Relaxed structures: AgF2

Sheets with different numbers of (001) layers were taken from layered AgF2, stacked as in the bulk. Each sheet stands free in vacuum, and its atoms and in-plane lattice relaxed.

AgF2 (Pbca), relaxed in r2SCAN+D3(BJ) (VASP):
{"group": "Pbca", "cell": {"a": 5.198, "b": 5.638, "c": 5.572}, "sites": [["Ag", "4a", 0, 0, 0], ["F", "8c", 0.1857, 0.1948, 0.3748]]}

AgF2 (Pbca), relaxed in rev-vdW-DF2 (VASP):
{"group": "Pbca", "cell": {"a": 5.231, "b": 5.649, "c": 5.695}, "sites": [["Ag", "4a", 0, 0, 0], ["F", "8c", 0.1805, 0.1901, 0.3774]]}

A sheet of AgF2 (Pbca), 1 layer, relaxed in r2SCAN+D3(BJ) (VASP):
6
Lattice="3.7721 0 0 0 5.9336 0 0 0 14.4118" pbc="T T F"
F 2.267 1.131 6.292
F 3.392 4.098 6.292
Ag 0 0 7.206
Ag 1.886 2.967 7.206
F 0.38 1.835 8.12
F 1.506 4.802 8.12

A sheet of AgF2 (Pbca), 1 layer, relaxed in rev-vdW-DF2 (VASP):
6
Lattice="3.8491 0 0 0 5.962 0 0 0 14.4118" pbc="T T F"
F 2.35 1.15 6.28
F 3.423 4.131 6.28
Ag 0 0 7.206
Ag 1.925 2.981 7.206
F 0.426 1.831 8.132
F 1.499 4.812 8.132

A sheet of AgF2 (Pbca), 2 layers, relaxed in r2SCAN+D3(BJ) (VASP):
12
Lattice="4.8989 0 0 0 5.7474 0 0 0 17.2573" pbc="T T F"
F 3.292 1.13 6.448
F 4.057 4.004 6.448
Ag 4.841 0.007 7.21
Ag 2.508 2.88 7.21
F 0.888 1.737 7.852
F 1.561 4.611 7.852
F 3.338 1.737 9.405
F 4.011 4.611 9.405
Ag 2.391 0.007 10.048
Ag 0.058 2.88 10.048
F 0.842 1.13 10.809
F 1.607 4.004 10.809

A sheet of AgF2 (Pbca), 2 layers, relaxed in rev-vdW-DF2 (VASP):
12
Lattice="4.9217 0 0 0 5.7593 0 0 0 17.2573" pbc="T T F"
F 3.306 1.129 6.384
F 4.076 4.009 6.384
Ag 4.868 0.006 7.161
Ag 2.514 2.886 7.161
F 0.887 1.745 7.832
F 1.574 4.624 7.832
F 3.348 1.745 9.425
F 4.034 4.624 9.425
Ag 2.408 0.006 10.096
Ag 0.053 2.886 10.096
F 0.845 1.129 10.873
F 1.616 4.009 10.873
